Computed properties of CaLaCd2Si2 (Imm2)

CaLaCd2Si2 was derived from LaZnSi (P63/mmc) by replacing Zn by Cd, then replacing 50% of the La by Ca in an ordered pattern.

How was it computed?
Our DFT code relaxed the cell in r2SCAN, with our DFT code's soft PAW datasets, plane waves to 500 eV, Gaussian smearing of 0.1 eV. A copy was also relaxed with the hybrid HSE06 (our DFT code) and PBEsol (our DFT code).

Computing times, on virtual CPUs of a shared AMD EPYC server
Method | k-points | One run
r2SCAN (our DFT code) | 7×7×7 | 3.4 min on 1 CPU
PBEsol (our DFT code) | 7×7×7 | 2.2 min on 1 CPU
r2SCAN+rVV10 (our DFT code) | 7×7×7 | 76 s on 2 CPUs
HSE06 (our DFT code) | 7×7×7 | 72 s on 16 CPUs
One run is the wall time to compute the 12-atom cell from scratch, at fixed geometry with those k-points, plus any analysis of its bands, orbitals and charges, which differs between methods.

A machine-learned potential finds that this structure, once disturbed, distorts and gains at least 6 meV per atom. HSE06 tends to make a metal's bands too wide and its moments too large, so a GGA is often nearer to measurement. The density of states is a broadened average over interpolated bands, and can be 20% or more from the value at the Fermi level itself.

Where are the atoms?
data_CaLaCd2Si2
_symmetry_space_group_name_H-M 'Imm2'
_symmetry_Int_Tables_number 44
_cell_length_a 4.477
_cell_length_b 16.967
_cell_length_c 7.728
_cell_angle_alpha 90
_cell_angle_beta 90
_cell_angle_gamma 90
loop_
_atom_site_label
_atom_site_fract_x
_atom_site_fract_y
_atom_site_fract_z
Si1 0 0.2481 0.669
Si2 0 0 0.3355
Si3 0 0.5 0.3296
Cd1 0.5 0 0.1611
Cd2 0 0 0.6704
Cd3 0 0.2548 0.3351
Ca1 0 0.1239 0.9999
La1 0 0.3741 0.9977

What does the calculation predict?
Property | Method and value
Formation energy (eV/atom) | r2SCAN gives −0.459, HSE06 gives −0.424, PBEsol gives −0.429
Volume per atom (Å³) | r2SCAN gives 24.46, HSE06 gives 24.40, PBEsol gives 23.24
Density of states within 0.4 eV of E_F (states/eV per atom) | r2SCAN gives 0.48, HSE06 gives 0.42, PBEsol gives 0.48

It has no band gap in r2SCAN. It has none in HSE06 either. r2SCAN-L in the program VASP has no result, as it failed a test of convergence.

What is known of its stability?
At 0 K, r2SCAN finds no imaginary vibration at the zone centre, though PBEsol finds it unstable, with imaginary vibration at the zone centre (down to 26i cm⁻¹).